Relaxed structures: TiSi

One point defect at a time was put into TiSi: Ti vacancy; Si-on-Ti antisite. The perfect cell has 32 atoms. Its lattice was held, and the atoms relaxed.

A neutral Ti vacancy in TiSi (Cmmm), 32-atom cell, relaxed in PBE (GPAW):
{"group": "Fmmm", "cell": {"a": 8.431, "b": 14.568, "c": 15.257}, "sites": [["Si", "16j", 0.25, 0.25, 0.1233], ["Si", "16m", 0, 0.1222, 0.3748], ["Si", "16m", 0, 0.1257, 0.1235], ["Si", "16n", 0.2444, 0, 0.3741], ["Ti", "4a", 0, 0, 0], ["Ti", "8c", 0, 0.25, 0.25], ["Ti", "8h", 0, 0.2459, 0], ["Ti", "8i", 0, 0, 0.2435], ["Ti", "16k", 0.25, 0.1254, 0.25], ["Ti", "16o", 0.233, 0.1221, 0.5]]}

A neutral Si-on-Ti antisite in TiSi (Cmmm), 32-atom cell, relaxed in PBE (GPAW):
{"group": "Fmmm", "cell": {"a": 8.431, "b": 14.568, "c": 15.257}, "sites": [["Si", "4b", 0, 0, 0.5], ["Si", "16j", 0.25, 0.25, 0.1227], ["Si", "16m", 0, 0.1234, 0.1255], ["Si", "16m", 0, 0.127, 0.3739], ["Si", "16n", 0.2345, 0, 0.128], ["Ti", "4a", 0, 0, 0], ["Ti", "8c", 0, 0.25, 0.25], ["Ti", "8h", 0, 0.2383, 0], ["Ti", "8i", 0, 0, 0.2491], ["Ti", "16k", 0.25, 0.125, 0.25], ["Ti", "16o", 0.2279, 0.1188, 0.5]]}
